Orthorhombic Cs2ZrI3Cl3 from first principles

Cs2ZrI3Cl3 was modelled from Cs2ZrI6 (Fm-3m) by replacing 50% of the I by Cl in an ordered pattern.

Structure relaxed by PBEsol in the program VASP. Also run on that structure: G0W0@HSE06 (VASP). Relaxed separately: the machine-learned potential PET-MAD-S 1.6.

Computing times, on virtual CPUs of a shared AMD EPYC server
Method | k-points | One run
PBEsol (VASP) | 4×4×4 | not given
MS2 (GPAW) | 4×4×4 | 10 min on 4 CPUs
N12-SX (VASP) | 2×2×2 | not given
HSE06 (VASP) | 2×2×2 | not given
G0W0@HSE06 (VASP) | 2×2×2 | not given
evGW0@PBEsol (VASP) | 2×2×2 | not given
PET-MAD-S 1.6 | n/a | under 1 s on 1 CPU
One run is the wall time to compute the 9-atom cell from scratch, at fixed geometry with those k-points, plus any analysis of its bands, orbitals and charges, which differs between methods.

The G0W0@HSE06 gap is rough, as its basis and k-mesh aren't fully converged. Spin-orbit coupling is left out of the properties listed below, though the crystal holds I. The formation energy's elemental references include the I2 molecule.

Method | Band gap (eV) | Formation energy (eV/atom) | Volume per atom (Å³) | Harmonic-mean hole mass (m_e)
PBEsol | 1.76 | −1.755 | 38.01 | 0.66
G0W0@HSE06 | 4.00 | n/a | n/a | n/a
PET-MAD-S 1.6 | n/a | −1.981 | 39.55 | n/a

In PBEsol the gap is nearly direct; the valence edge is mainly I p; the conduction edge is mainly Zr d. The self-consistent evGW0@PBEsol in the program VASP gives a band gap of 4.16 eV.

At 0 K, PBEsol finds a vibration that is very soft or unstable.

The crystal is orthorhombic (Fmm2). Its primitive cell in JSON:
{"lattice_angstrom": [[0.0, 5.4383, 5.6687], [5.5482, 0.0, 5.6687], [5.5482, 5.4383, 0.0]], "species": ["Zr", "I", "I", "I", "Cl", "Cl", "Cl", "Cs", "Cs"], "fractional": [[0.0099, 0.0099, 0.9901], [0.7406, 0.2568, 0.2594], [0.2568, 0.7406, 0.7432], [0.7549, 0.7549, 0.2451], [0.232, 0.7834, 0.2166], [0.7834, 0.232, 0.768], [0.225, 0.225, 0.775], [0.2487, 0.2487, 0.2513], [0.7487, 0.7487, 0.7513]]}